Trigonal CdGeSe3 from first principles

The starting structure is that of Bi2Te3 (R-3m), with Bi replaced by equal parts of Cd and Ge and Te replaced by Se in one ordered arrangement.

The DFT code relaxed the cell in rVV10, with the DFT code's soft PAW datasets, plane waves to 420 eV, Gaussian smearing of 0.1 eV. That geometry also served for r2SCAN.

Computing times, on virtual CPUs of a shared Intel Xeon (Granite Rapids) server
Method | k-points | One run
rVV10 | 10×10×10 | 92 s on 2 CPUs
r2SCAN | 10×10×10 | 4.2 min on 2 CPUs
One run is the wall time to compute the 5-atom cell from scratch, at fixed geometry with those k-points, plus any analysis of its bands, orbitals and charges, which differs between methods.

The density of states is a broadened average over interpolated bands, and can be 20% or more from the value at the Fermi level itself. The geometry comes from the rVV10 functional, which tends to make lattice constants too large, by up to about 3%.

The crystal is trigonal (R3m). Its primitive cell in POSCAR format:
CdGeSe3
1.0
1.9948 3.4551 0
-1.9948 3.4551 0
0 -2.3034 8.6073
Ge Se Cd
1 3 1
Direct
0.4021 0.4021 0.2064
0.2085 0.2085 0.6256
0.0017 0.0017 0.0052
0.7889 0.7889 0.3666
0.5987 0.5987 0.7962

Property | Method and value
Formation energy (eV/atom) | rVV10 gives −0.188
Volume per atom (Å³) | rVV10 gives 23.73
Density of states at E_F (states/eV per atom) | rVV10 gives 0.65, r2SCAN gives 0.55
Highest phonon at Γ (cm⁻¹) | rVV10 gives 198

It has no band gap in rVV10, and the states at the Fermi level are mainly Se p.

At 0 K, rVV10 finds it unstable, with imaginary vibration at the zone centre (down to 33i cm⁻¹).